Relaxed structures: BeO

In BeO, every Be atom was replaced by Mg or Zn. Each began in the structure of BeO, and the atoms and the lattice relaxed within its symmetry.

BeO (P42/mnm), relaxed in LDA+U (VASP):
{"group": "P4_2/mnm", "cell": {"a": 4.568, "c": 2.666}, "sites": [["Be", "4f", 0.1733, 0.1733, 0], ["O", "4g", 0.1889, 0.8111, 0]]}

BeO (P42/mnm), relaxed in SOGGA (VASP):
{"group": "P4_2/mnm", "cell": {"a": 4.609, "c": 2.69}, "sites": [["Be", "4f", 0.1733, 0.1733, 0], ["O", "4g", 0.1889, 0.8111, 0]]}

MgO (P42/mnm), relaxed in SOGGA (VASP):
{"group": "P4_2/mnm", "cell": {"a": 5.498, "c": 3.276}, "sites": [["Mg", "4f", 0.1796, 0.1796, 0], ["O", "4g", 0.1836, 0.8164, 0]]}

ZnO (P42/mnm), relaxed in SOGGA (VASP):
{"group": "P4_2/mnm", "cell": {"a": 5.515, "c": 3.247}, "sites": [["O", "4g", 0.1821, 0.8179, 0], ["Zn", "4f", 0.182, 0.182, 0]]}
